Computed properties of TaNb3C2Se4 (Cm)

This crystal was built from Nb2CSe2 (C2/m) by replacing 25% of the Nb by Ta in an ordered pattern.

How was it computed?
Structure relaxed by r2SCAN+D3(BJ) in a DFT program. Relaxed separately: the hybrid HSE06+D3(BJ) and rVV10.

Computing times, on virtual CPUs of a shared AMD EPYC server
Method | k-points | One run
r2SCAN+D3(BJ) | 10×6×10 | 2.6 min on 2 CPUs
rVV10 | 10×6×10 | 3.2 min on 1 CPU
r2SCAN+D3(BJ)+SOC | 10×6×10 | 3.7 min on 8 CPUs
HSE06+D3(BJ) | 10×6×10 | 98 s on 16 CPUs
One run is the wall time to compute the 10-atom cell from scratch, at fixed geometry with those k-points, plus any analysis of its bands, orbitals and charges, which differs between methods.

The formation energy's elemental references include diamond-cubic C. HSE06+D3(BJ): In tests on layered crystals, this functional made a layer's own lattice about 1% too small, and put the layers about 3% too close. HSE06+D3(BJ) tends to make a metal's bands too wide and its moments too large, so a GGA is often nearer to measurement. The density of states is a broadened average over interpolated bands, and can be 20% or more from the value at the Fermi level itself.

Where are the atoms?
The crystal is monoclinic (Cm). Its primitive cell in extended XYZ format, in Å:
10
Lattice="-2.8637 1.6593 0.2426 2.8674 4.9848 -0.2465 0.1919 -1.6557 -9.1079" pbc="T T T"
C 2.856 4.965 -0.252
C 0.011 3.341 -0.023
Se -0.511 0.01 -6.102
Se -0.514 3.323 -6.1
Se 0.708 4.98 -3.003
Se 0.71 1.664 -3.002
Ta 1.814 3.323 -1.321
Nb -1.049 1.663 -1.065
Nb -1.623 1.658 -7.801
Nb 1.251 3.332 -8.028

What does the calculation predict?
Property | Method and value
Formation energy (eV/atom) | r2SCAN+D3(BJ) gives −0.931, HSE06+D3(BJ) gives −0.940, rVV10 gives −0.757
Volume per atom (Å³) | r2SCAN+D3(BJ) gives 17.31, HSE06+D3(BJ) gives 16.17, rVV10 gives 17.95
Bulk modulus (GPa) | rVV10 gives 67
Density of states within 0.4 eV of E_F (states/eV per atom) | r2SCAN+D3(BJ) gives 0.22, HSE06+D3(BJ) gives 0.17, rVV10 gives 0.25
Shear modulus (GPa) | rVV10 gives 36

It has no band gap in r2SCAN+D3(BJ), and the states at the Fermi level are mainly Nb d and Se p. It has none in HSE06+D3(BJ) either.

What is known of its stability?
At 0 K, r2SCAN+D3(BJ) finds no imaginary vibration at the zone centre.